Relaxed structures: ScInN2

Films of ScInN2 were cut with (010) or (100) faces. Each has the bulk's composition, and bare surfaces. Indices refer to the conventional cell of the ordered crystal (Pmma). On the cubic axes of the simpler crystal in which Sc and In aren't told apart, (010) is of the type {110} and (100) is of the type {110}. The in-plane lattice was held at the bulk's, and all atoms relaxed.

ScInN2 (Pmma), relaxed in r2SCAN:
{"group": "Pmma", "cell": {"a": 6.459, "b": 3.249, "c": 9.156}, "sites": [["In", "2a", 0, 0, 0], ["In", "2f", 0.25, 0.5, 0.2544], ["N", "2f", 0.25, 0.5, 0.0015], ["N", "2f", 0.25, 0.5, 0.507], ["N", "4i", 0.0085, 0, 0.7443], ["Sc", "2c", 0, 0, 0.5], ["Sc", "2f", 0.25, 0.5, 0.7476]]}

ScInN2 (Pmma), relaxed in PBEsol:
{"group": "Pmma", "cell": {"a": 6.43, "b": 3.237, "c": 9.117}, "sites": [["In", "2a", 0, 0, 0], ["In", "2f", 0.25, 0.5, 0.2552], ["N", "2f", 0.25, 0.5, 0.0019], ["N", "2f", 0.25, 0.5, 0.5079], ["N", "4i", 0.01, 0, 0.7435], ["Sc", "2c", 0, 0, 0.5], ["Sc", "2f", 0.25, 0.5, 0.7473]]}

The (010) surface of ScInN2 (Pmma), 8.1 Å film, relaxed in r2SCAN:
40
Lattice="9.1568 0 0 0 6.4591 0 0 0 19.4735" pbc="T T F"
N 0.199 1.615 6.509
In 2.392 1.615 6.534
In 6.764 4.844 6.534
N 8.958 4.844 6.509
N 4.643 1.615 6.625
Sc 6.723 1.615 6.635
Sc 2.434 4.844 6.635
N 4.513 4.844 6.625
In 0 0 7.975
In 0 3.23 7.975
Sc 4.578 0 8.11
N 6.795 0.124 8.077
N 6.795 3.105 8.077
Sc 4.578 3.23 8.11
N 2.362 3.354 8.077
N 2.362 6.335 8.077
N 0.029 1.615 9.737
In 2.285 1.615 9.737
N 4.566 1.615 9.737
Sc 6.888 1.615 9.737
Sc 2.269 4.844 9.737
N 4.59 4.844 9.737
In 6.871 4.844 9.737
N 9.128 4.844 9.737
Sc 4.578 0 11.363
N 6.795 0.124 11.396
N 6.795 3.105 11.396
Sc 4.578 3.23 11.363
N 2.362 3.354 11.396
N 2.362 6.335 11.396
In 0 0 11.498
In 0 3.23 11.498
N 4.643 1.615 12.848
Sc 6.723 1.615 12.838
Sc 2.434 4.844 12.838
N 4.513 4.844 12.848
In 2.392 1.615 12.939
In 6.764 4.844 12.939
N 0.199 1.615 12.964
N 8.958 4.844 12.964

The (010) surface of ScInN2 (Pmma), 8.1 Å film, relaxed in PBEsol:
40
Lattice="9.1171 0 0 0 6.4301 0 0 0 19.4735" pbc="T T F"
N 0.199 1.608 6.506
In 2.395 1.608 6.541
In 6.722 4.823 6.541
N 8.918 4.823 6.506
N 4.639 1.608 6.636
Sc 6.695 1.608 6.647
Sc 2.422 4.823 6.647
N 4.478 4.823 6.636
In 0 0 7.981
In 0 3.215 7.981
Sc 4.559 0 8.119
N 6.759 0.13 8.087
N 6.759 3.085 8.087
Sc 4.559 3.215 8.119
N 2.358 3.345 8.087
N 2.358 6.3 8.087
N 0.03 1.608 9.737
In 2.281 1.608 9.737
N 4.558 1.608 9.737
Sc 6.845 1.608 9.737
Sc 2.272 4.823 9.737
N 4.56 4.823 9.737
In 6.836 4.823 9.737
N 9.087 4.823 9.737
Sc 4.559 0 11.355
N 6.759 0.13 11.387
N 6.759 3.085 11.387
Sc 4.559 3.215 11.355
N 2.358 3.345 11.387
N 2.358 6.3 11.387
In 0 0 11.492
In 0 3.215 11.492
N 4.639 1.608 12.838
Sc 6.695 1.608 12.827
Sc 2.422 4.823 12.827
N 4.478 4.823 12.838
In 2.395 1.608 12.933
In 6.722 4.823 12.933
N 0.199 1.608 12.968
N 8.918 4.823 12.968

The (100) surface of ScInN2 (Pmma), 11.3 Å film, relaxed in r2SCAN:
28
Lattice="3.2487 0 0 0 9.1568 0 0 0 22.6442" pbc="T T F"
N 1.624 9.091 6.489
Sc 1.624 2.383 6.624
N 1.624 4.501 6.606
In 1.624 6.831 6.553
N 0 2.355 7.925
Sc 0 4.627 8.023
In 0 9.14 7.962
N 0 6.803 8.163
N 1.624 0.053 9.694
N 1.624 4.619 9.736
Sc 1.624 6.841 9.714
In 1.624 2.329 9.752
In 0 0 11.322
Sc 0 4.578 11.322
N 0 6.821 11.26
N 0 2.336 11.385
Sc 1.624 2.315 12.93
N 1.624 4.537 12.908
In 1.624 6.828 12.892
N 1.624 9.104 12.95
N 0 2.354 14.481
Sc 0 4.53 14.622
In 0 0.017 14.682
N 0 6.801 14.72
N 1.624 4.655 16.038
Sc 1.624 6.774 16.02
In 1.624 2.326 16.092
N 1.624 0.066 16.155

The (100) surface of ScInN2 (Pmma), 11.3 Å film, relaxed in PBEsol:
28
Lattice="3.237 0 0 0 9.1171 0 0 0 22.6442" pbc="T T F"
N 1.619 9.059 6.494
N 1.619 4.463 6.632
In 1.619 6.789 6.564
Sc 1.619 2.376 6.653
N 0 2.353 7.945
Sc 0 4.606 8.044
In 0 9.102 7.973
N 0 6.768 8.186
N 1.619 0.055 9.696
N 1.619 4.611 9.745
Sc 1.619 6.809 9.717
In 1.619 2.327 9.76
N 0 6.785 11.249
In 0 0 11.322
Sc 0 4.559 11.322
N 0 2.332 11.395
Sc 1.619 2.309 12.927
N 1.619 4.506 12.899
In 1.619 6.79 12.884
N 1.619 9.062 12.948
N 0 2.349 14.458
Sc 0 4.511 14.6
In 0 0.015 14.671
N 0 6.764 14.699
N 1.619 4.654 16.012
Sc 1.619 6.741 15.991
In 1.619 2.328 16.08
N 1.619 0.058 16.15
